Relaxed structures: CeNiZn

Films of CeNiZn with (10-10) faces were cut to different thicknesses. Each has the bulk's composition, and bare surfaces. The in-plane lattice was held at the bulk's, and all atoms relaxed.

CeNiZn (P-62m), relaxed in PBEsol:
{"group": "P-62m", "cell": {"a": 6.864, "c": 3.845}, "sites": [["Ce", "3f", 0, 0.5826, 0], ["Ni", "1a", 0, 0, 0], ["Ni", "2d", "1/3", "2/3", 0.5], ["Zn", "3g", 0, 0.2342, 0.5]]}

The (10-10) surface of CeNiZn (P-62m), 5.9 Å film, spin-polarized, relaxed in PBEsol:
9
Lattice="3.8452 0 0 0 6.8639 0 0 0 17.9605" pbc="T T F"
Ce 0 4.926 6.613
Ni 1.923 6.836 7.185
Zn 1.923 2.547 7.534
Ce 0 0.583 8.98
Ni 0 3.509 8.98
Zn 1.923 5.039 8.98
Zn 1.923 2.547 10.426
Ni 1.923 6.836 10.776
Ce 0 4.926 11.347

The (10-10) surface of CeNiZn (P-62m), 11.9 Å film, spin-polarized, relaxed in PBEsol:
18
Lattice="3.8452 0 0 0 6.8639 0 0 0 23.905" pbc="T T F"
Ce 0 4.902 6.646
Ni 1.923 6.807 7.197
Zn 1.923 2.525 7.538
Ce 0 0.568 8.947
Ni 0 3.49 8.936
Zn 1.923 5.048 9.037
Zn 1.923 2.642 10.353
Ni 1.923 0.026 10.971
Ce 0 4.881 11.497
Ce 0 1.449 12.408
Ni 1.923 3.458 12.934
Zn 1.923 6.073 13.552
Zn 1.923 1.616 14.868
Ni 0 0.058 14.969
Ce 0 4 14.958
Zn 1.923 5.957 16.367
Ni 1.923 3.375 16.708
Ce 0 1.47 17.259

The (10-10) surface of CeNiZn (P-62m), 17.8 Å film, spin-polarized, relaxed in PBEsol:
27
Lattice="3.8452 0 0 0 6.8639 0 0 0 29.8494" pbc="T T F"
Ce 0 4.898 6.644
Ni 1.923 6.804 7.198
Zn 1.923 2.52 7.539
Ce 0 0.562 8.949
Ni 0 3.479 8.935
Zn 1.923 5.038 9.033
Zn 1.923 2.63 10.36
Ni 1.923 0.024 10.966
Ce 0 4.876 11.489
Ce 0 1.44 12.436
Ni 1.923 3.441 12.939
Zn 1.923 6.076 13.538
Ni 0 0.02 14.925
Zn 1.923 1.623 14.925
Ce 0 4.012 14.925
Zn 1.923 6.076 16.312
Ni 1.923 3.441 16.91
Ce 0 1.44 17.413
Ce 0 4.876 18.36
Ni 1.923 0.024 18.883
Zn 1.923 2.63 19.489
Zn 1.923 5.038 20.817
Ce 0 0.562 20.9
Ni 0 3.479 20.914
Zn 1.923 2.52 22.31
Ni 1.923 6.804 22.652
Ce 0 4.898 23.205
